Tetragonal Mg2Mn2SSeTe2 from first principles

Mg2Mn2SSeTe2 was derived from Cd4SSeTe2 (P4/mmm; itself made from CdS by substitution) by replacing Cd by Mg, then rearranging the Se and Te atoms into a pattern of space group P4mm, then making a 1 + 1 superlattice of Mg and Zn (100) planes, then replacing Zn by Mn.

Method
We optimised the atoms and lattice with plane-wave rev-vdW-DF2 in VASP, keeping the symmetry.

Computing times, on virtual CPUs of a shared server
Method | k-points | One run
rev-vdW-DF2 (VASP) | 9×9×3 | 3.6 min on 2 CPUs
One run is the wall time to compute the 8-atom cell from scratch, at fixed geometry with those k-points, plus any analysis of its bands, orbitals and charges, which differs between methods.

The density of states is a broadened average over interpolated bands, and can be 20% or more from the value at the Fermi level itself. The formation energy's elemental references include antiferromagnetic fcc Mn and the S8 molecule. Bulk Mg2Mn2SSeTe2 was computed with parallel spins. At its relaxed geometry under rev-vdW-DF2, one antiparallel start ends about 115 meV per magnetic atom lower, so the moment, gap and stability given are not the ground state's.

Properties
Property | rev-vdW-DF2
Formation energy (eV/atom) | −0.597
Spin moment per atom (μB) | 1.19
Volume per atom (Å³) | 21.96
Density of states at E_F (states/eV per atom) | 0.29

It has no band gap in rev-vdW-DF2, and the states at the Fermi level are mainly Mn d.

Structure
The crystal is tetragonal (P4mm). Its primitive cell in JSON:
{"lattice_angstrom": [[-3.9586, 0.0, 0.0], [0.0, 0.0, -3.9586], [0.0, -11.2114, 0.0]], "species": ["S", "Te", "Te", "Mn", "Mn", "Mg", "Mg", "Se"], "fractional": [[0.0, 0.0, 0.0077], [0.0, 0.0, 0.4971], [0.5, 0.5, 0.7535], [0.0, 0.0, 0.7846], [0.0, 0.0, 0.2345], [0.5, 0.5, 0.008], [0.5, 0.5, 0.4756], [0.5, 0.5, 0.2391]]}